Relaxed structures: CdZnO2

In CdZnO2, a fraction x of the Cd atoms was replaced by Ca. Every composition used one cell of 8 atoms with 2 of these sites, and the atoms and the lattice relaxed.

CdZnO2 (Cmmm), relaxed in PBEsol (VASP):
{"group": "Cmmm", "cell": {"a": 7.912, "b": 8.734, "c": 3.378}, "sites": [["Cd", "4i", 0, 0.3146, 0], ["O", "4g", 0.1946, 0.5, 0], ["O", "4j", 0, 0.1617, 0.5], ["Zn", "4h", 0.1783, 0, 0.5]]}

CdZnO2 (Cmmm), relaxed in BLYP+D3 (SIESTA):
{"group": "Cmmm", "cell": {"a": 7.97, "b": 8.844, "c": 3.449}, "sites": [["Cd", "4i", 0, 0.3139, 0], ["O", "4g", 0.1956, 0.5, 0], ["O", "4j", 0, 0.1637, 0.5], ["Zn", "4h", 0.1777, 0, 0.5]]}

CaCdZn2O4 (Amm2), relaxed in PBEsol (VASP):
{"group": "Amm2", "cell": {"a": 3.437, "b": 7.93, "c": 8.681}, "sites": [["Ca", "2a", 0, 0, 0.6865], ["Cd", "2a", 0, 0, 0.3154], ["O", "2b", 0.5, 0, 0.1659], ["O", "2b", 0.5, 0, 0.8368], ["O", "4d", 0, 0.1997, 0.4996], ["Zn", "4e", 0.5, 0.1759, 0.9982]]}

CaCdZn2O4 (Amm2), relaxed in BLYP+D3 (SIESTA):
{"group": "Amm2", "cell": {"a": 3.496, "b": 8.054, "c": 8.753}, "sites": [["Ca", "2a", 0, 0, 0.6858], ["Cd", "2a", 0, 0, 0.3156], ["O", "2b", 0.5, 0, 0.1671], ["O", "2b", 0.5, 0, 0.8343], ["O", "4d", 0, 0.1998, 0.501], ["Zn", "4e", 0.5, 0.1749, 0.9976]]}

CaZnO2 (Cmmm), relaxed in PBEsol (VASP):
{"group": "Cmmm", "cell": {"a": 7.869, "b": 8.758, "c": 3.483}, "sites": [["Ca", "4i", 0, 0.3107, 0], ["O", "4g", 0.1985, 0.5, 0], ["O", "4j", 0, 0.1644, 0.5], ["Zn", "4h", 0.1754, 0, 0.5]]}
